Relaxed structures: Al2SeSCl2

A uniaxial stress strained Al2SeSCl2 along [010]. Positive strain is tensile. Indices refer to the conventional cell of the ordered crystal (Pm). On the hexagonal axes of the simpler crystal in which Se and S aren't told apart, [010] is of the type <11-20>. The atoms and the rest of the lattice relaxed, so that the only stress is the imposed one.

Al2SeSCl2 (Pm), relaxed in PBEsol+D3(BJ) (GPAW):
{"group": "Pm", "cell": {"a": 6.03, "b": 3.654, "c": 6.318, "beta": 90.08}, "sites": [["Al", "1a", 0.0031, 0, 0.9954], ["Al", "1b", 0.0028, 0.5, 0.5039], ["Cl", "1a", 0.6564, 0, 0.9988], ["Cl", "1b", 0.6559, 0.5, 0.5025], ["S", "1a", 0.1621, 0, 0.6661], ["Se", "1b", 0.1917, 0.5, 0.1666]]}

Al2SeSCl2 (Pm), relaxed in r2SCAN+D4 (VASP):
{"group": "Pm", "cell": {"a": 6.242, "b": 3.694, "c": 6.391, "beta": 90.02}, "sites": [["Al", "1a", 0.0027, 0, 0.9951], ["Al", "1b", 0.0023, 0.5, 0.5044], ["Cl", "1a", 0.6695, 0, 0.9997], ["Cl", "1b", 0.6689, 0.5, 0.5013], ["S", "1a", 0.15, 0, 0.6662], ["Se", "1b", 0.1786, 0.5, 0.1666]]}

Al2SeSCl2 (Pm), -2.4% uniaxial strain along [010], relaxed in HSE06+D3 (VASP):
{"group": "Pm", "cell": {"a": 6.428, "b": 3.614, "c": 6.448, "beta": 90.03}, "sites": [["Al", "1a", 0.0001, 0, 0.0036], ["Al", "1b", 0.9994, 0.5, 0.4948], ["Cl", "1a", 0.677, 0, 0.0044], ["Cl", "1b", 0.6763, 0.5, 0.5042], ["S", "1a", 0.1455, 0, 0.33], ["Se", "1b", 0.1737, 0.5, 0.8296]]}

Al2SeSCl2 (Pm), -2.4% uniaxial strain along [010], relaxed in rev-vdW-DF2 (VASP):
{"group": "Pm", "cell": {"a": 6.225, "b": 3.623, "c": 6.456, "beta": 90.02}, "sites": [["Al", "1a", 0.0013, 0, 0.9963], ["Al", "1b", 0.0012, 0.5, 0.5053], ["Cl", "1a", 0.6645, 0, 0.9943], ["Cl", "1b", 0.6643, 0.5, 0.4969], ["S", "1a", 0.1557, 0, 0.6702], ["Se", "1b", 0.185, 0.5, 0.1704]]}

Al2SeSCl2 (Pm), -2.4% uniaxial strain along [010], relaxed in r2SCAN+D3(BJ) (VASP):
{"group": "Pm", "cell": {"a": 6.231, "b": 3.602, "c": 6.426, "beta": 90.01}, "sites": [["Al", "1a", 0.0016, 0, 0.0037], ["Al", "1b", 0.0014, 0.5, 0.4946], ["Cl", "1a", 0.668, 0, 0.0056], ["Cl", "1b", 0.6678, 0.5, 0.5036], ["S", "1a", 0.1526, 0, 0.3297], ["Se", "1b", 0.1806, 0.5, 0.8295]]}

Al2SeSCl2 (Pm), -2.4% uniaxial strain along [010], relaxed in r2SCAN+D4 (VASP):
{"group": "Pm", "cell": {"a": 6.264, "b": 3.603, "c": 6.435, "beta": 90.04}, "sites": [["Al", "1a", 0.0014, 0, 0.0038], ["Al", "1b", 0.0011, 0.5, 0.4947], ["Cl", "1a", 0.6695, 0, 0.0053], ["Cl", "1b", 0.6692, 0.5, 0.5037], ["S", "1a", 0.1513, 0, 0.3298], ["Se", "1b", 0.1794, 0.5, 0.8295]]}

Al2SeSCl2 (Pm), -1.2% uniaxial strain along [010], relaxed in HSE06+D3 (VASP):
{"group": "Pm", "cell": {"a": 6.419, "b": 3.659, "c": 6.428, "beta": 90.02}, "sites": [["Al", "1a", 0.0007, 0, 0.0041], ["Al", "1b", 0.9999, 0.5, 0.4953], ["Cl", "1a", 0.6771, 0, 0.0021], ["Cl", "1b", 0.6762, 0.5, 0.5018], ["S", "1a", 0.1448, 0, 0.3319], ["Se", "1b", 0.1733, 0.5, 0.8315]]}

Al2SeSCl2 (Pm), -1.2% uniaxial strain along [010], relaxed in rev-vdW-DF2 (VASP):
{"group": "Pm", "cell": {"a": 6.215, "b": 3.668, "c": 6.435, "beta": 90.02}, "sites": [["Al", "1a", 0.002, 0, 0.9957], ["Al", "1b", 0.0017, 0.5, 0.5048], ["Cl", "1a", 0.6646, 0, 0.9969], ["Cl", "1b", 0.6641, 0.5, 0.4994], ["S", "1a", 0.155, 0, 0.6682], ["Se", "1b", 0.1846, 0.5, 0.1684]]}

Al2SeSCl2 (Pm), -1.2% uniaxial strain along [010], relaxed in r2SCAN+D3(BJ) (VASP):
{"group": "Pm", "cell": {"a": 6.22, "b": 3.646, "c": 6.405, "beta": 90.03}, "sites": [["Al", "1a", 0.0024, 0, 0.0043], ["Al", "1b", 0.0019, 0.5, 0.4951], ["Cl", "1a", 0.6681, 0, 0.003], ["Cl", "1b", 0.6675, 0.5, 0.501], ["S", "1a", 0.1519, 0, 0.3318], ["Se", "1b", 0.1803, 0.5, 0.8315]]}

Al2SeSCl2 (Pm), -1.2% uniaxial strain along [010], relaxed in r2SCAN+D4 (VASP):
{"group": "Pm", "cell": {"a": 6.253, "b": 3.648, "c": 6.414, "beta": 90.0}, "sites": [["Al", "1a", 0.0021, 0, 0.9958], ["Al", "1b", 0.0017, 0.5, 0.505], ["Cl", "1a", 0.6694, 0, 0.997], ["Cl", "1b", 0.6691, 0.5, 0.4985], ["S", "1a", 0.1507, 0, 0.6684], ["Se", "1b", 0.179, 0.5, 0.1687]]}

Al2SeSCl2 (Pm), +1.2% uniaxial strain along [010], relaxed in HSE06+D3 (VASP):
{"group": "Pm", "cell": {"a": 6.384, "b": 3.748, "c": 6.398, "beta": 90.06}, "sites": [["Al", "1a", 0.0054, 0, 0.002], ["Al", "1b", 0.4965, 0.5, 0.0008], ["Cl", "1a", 0.9966, 0, 0.6773], ["Cl", "1b", 0.4964, 0.5, 0.6759], ["S", "1a", 0.3361, 0, 0.1435], ["Se", "1b", 0.8356, 0.5, 0.1725]]}

Al2SeSCl2 (Pm), +1.2% uniaxial strain along [010], relaxed in rev-vdW-DF2 (VASP):
{"group": "Pm", "cell": {"a": 6.194, "b": 3.757, "c": 6.391, "beta": 90.07}, "sites": [["Al", "1a", 0.0033, 0, 0.9944], ["Al", "1b", 0.0026, 0.5, 0.5036], ["Cl", "1a", 0.6647, 0, 0.0022], ["Cl", "1b", 0.6637, 0.5, 0.5048], ["S", "1a", 0.1538, 0, 0.664], ["Se", "1b", 0.1839, 0.5, 0.1644]]}

Al2SeSCl2 (Pm), +1.2% uniaxial strain along [010], relaxed in r2SCAN+D3(BJ) (VASP):
{"group": "Pm", "cell": {"a": 6.2, "b": 3.735, "c": 6.361, "beta": 90.03}, "sites": [["Al", "1a", 0.0038, 0, 0.9944], ["Al", "1b", 0.0027, 0.5, 0.5037], ["Cl", "1a", 0.6683, 0, 0.0025], ["Cl", "1b", 0.6671, 0.5, 0.5043], ["S", "1a", 0.1505, 0, 0.6639], ["Se", "1b", 0.1795, 0.5, 0.1646]]}

Al2SeSCl2 (Pm), +1.2% uniaxial strain along [010], relaxed in r2SCAN+D4 (VASP):
{"group": "Pm", "cell": {"a": 6.232, "b": 3.736, "c": 6.37, "beta": 90.06}, "sites": [["Al", "1a", 0.0033, 0, 0.9945], ["Al", "1b", 0.0028, 0.5, 0.5038], ["Cl", "1a", 0.6694, 0, 0.0021], ["Cl", "1b", 0.6688, 0.5, 0.5037], ["S", "1a", 0.1494, 0, 0.6644], ["Se", "1b", 0.1783, 0.5, 0.1647]]}

Al2SeSCl2 (Pm), +2.4% uniaxial strain along [010], relaxed in HSE06+D3 (VASP):
{"group": "Pm", "cell": {"a": 6.36, "b": 3.792, "c": 6.388, "beta": 90.27}, "sites": [["Al", "1a", 0.0066, 0, 0.0027], ["Al", "1b", 0.4975, 0.5, 0.0012], ["Cl", "1a", 0.9924, 0, 0.6774], ["Cl", "1b", 0.4923, 0.5, 0.6757], ["S", "1a", 0.3392, 0, 0.1428], ["Se", "1b", 0.8387, 0.5, 0.1721]]}

Al2SeSCl2 (Pm), +2.4% uniaxial strain along [010], relaxed in rev-vdW-DF2 (VASP):
{"group": "Pm", "cell": {"a": 6.183, "b": 3.802, "c": 6.366, "beta": 90.01}, "sites": [["Al", "1a", 0.0041, 0, 0.0067], ["Al", "1b", 0.003, 0.5, 0.4975], ["Cl", "1a", 0.6648, 0, 0.9939], ["Cl", "1b", 0.6634, 0.5, 0.4914], ["S", "1a", 0.1531, 0, 0.3388], ["Se", "1b", 0.1837, 0.5, 0.8383]]}

Al2SeSCl2 (Pm), +2.4% uniaxial strain along [010], relaxed in r2SCAN+D3(BJ) (VASP):
{"group": "Pm", "cell": {"a": 6.189, "b": 3.779, "c": 6.337, "beta": 90.01}, "sites": [["Al", "1a", 0.0046, 0, 0.0066], ["Al", "1b", 0.0031, 0.5, 0.4973], ["Cl", "1a", 0.6686, 0, 0.9939], ["Cl", "1b", 0.6667, 0.5, 0.4922], ["S", "1a", 0.1498, 0, 0.3387], ["Se", "1b", 0.1792, 0.5, 0.8379]]}

Al2SeSCl2 (Pm), +2.4% uniaxial strain along [010], relaxed in PBEsol+D3(BJ) (GPAW):
{"group": "Pm", "cell": {"a": 6.006, "b": 3.742, "c": 6.269, "beta": 90.2}, "sites": [["Al", "1a", 0.0045, 0, 0.9935], ["Al", "1b", 0.0037, 0.5, 0.5021], ["Cl", "1a", 0.6566, 0, 0.0055], ["Cl", "1b", 0.6554, 0.5, 0.5091], ["S", "1a", 0.1608, 0, 0.6612], ["Se", "1b", 0.191, 0.5, 0.1619]]}

Al2SeSCl2 (Pm), +2.4% uniaxial strain along [010], relaxed in r2SCAN+D4 (VASP):
{"group": "Pm", "cell": {"a": 6.22, "b": 3.781, "c": 6.346, "beta": 90.09}, "sites": [["Al", "1a", 0.0039, 0, 0.9938], ["Al", "1b", 0.0033, 0.5, 0.5032], ["Cl", "1a", 0.6695, 0, 0.005], ["Cl", "1b", 0.6686, 0.5, 0.5066], ["S", "1a", 0.1488, 0, 0.6622], ["Se", "1b", 0.1779, 0.5, 0.1626]]}

Al2SeSCl2 (Pm), +2.4% uniaxial strain along [010], other dimensions held, relaxed in HSE06+D3 (VASP):
{"group": "Pm", "cell": {"a": 6.404, "b": 3.792, "c": 6.407, "beta": 90.01}, "sites": [["Al", "1a", 0.994, 0, 0.0027], ["Al", "1b", 0.5033, 0.5, 0.0015], ["Cl", "1a", 0.0048, 0, 0.6783], ["Cl", "1b", 0.5049, 0.5, 0.6769], ["S", "1a", 0.6629, 0, 0.1418], ["Se", "1b", 0.1634, 0.5, 0.1707]]}

Al2SeSCl2 (Pm), +2.4% uniaxial strain along [010], other dimensions held, relaxed in rev-vdW-DF2 (VASP):
{"group": "Pm", "cell": {"a": 6.204, "b": 3.802, "c": 6.412, "beta": 90.08}, "sites": [["Al", "1a", 0.0041, 0, 0.9938], ["Al", "1b", 0.0032, 0.5, 0.5032], ["Cl", "1a", 0.6658, 0, 0.0039], ["Cl", "1b", 0.6647, 0.5, 0.5063], ["S", "1a", 0.152, 0, 0.6628], ["Se", "1b", 0.1822, 0.5, 0.1632]]}

Al2SeSCl2 (Pm), +2.4% uniaxial strain along [010], other dimensions held, relaxed in r2SCAN+D3(BJ) (VASP):
{"group": "Pm", "cell": {"a": 6.213, "b": 3.779, "c": 6.384, "beta": 90.03}, "sites": [["Al", "1a", 0.0046, 0, 0.9937], ["Al", "1b", 0.0033, 0.5, 0.5032], ["Cl", "1a", 0.6697, 0, 0.0043], ["Cl", "1b", 0.6682, 0.5, 0.506], ["S", "1a", 0.1485, 0, 0.6627], ["Se", "1b", 0.1777, 0.5, 0.1634]]}

Al2SeSCl2 (Pm), +2.4% uniaxial strain along [010], other dimensions held, relaxed in r2SCAN+D4 (VASP):
{"group": "Pm", "cell": {"a": 6.245, "b": 3.781, "c": 6.394, "beta": 90.0}, "sites": [["Al", "1a", 0.0041, 0, 0.0061], ["Al", "1b", 0.0033, 0.5, 0.4966], ["Cl", "1a", 0.6708, 0, 0.9959], ["Cl", "1b", 0.6699, 0.5, 0.4945], ["S", "1a", 0.1475, 0, 0.337], ["Se", "1b", 0.1764, 0.5, 0.8366]]}
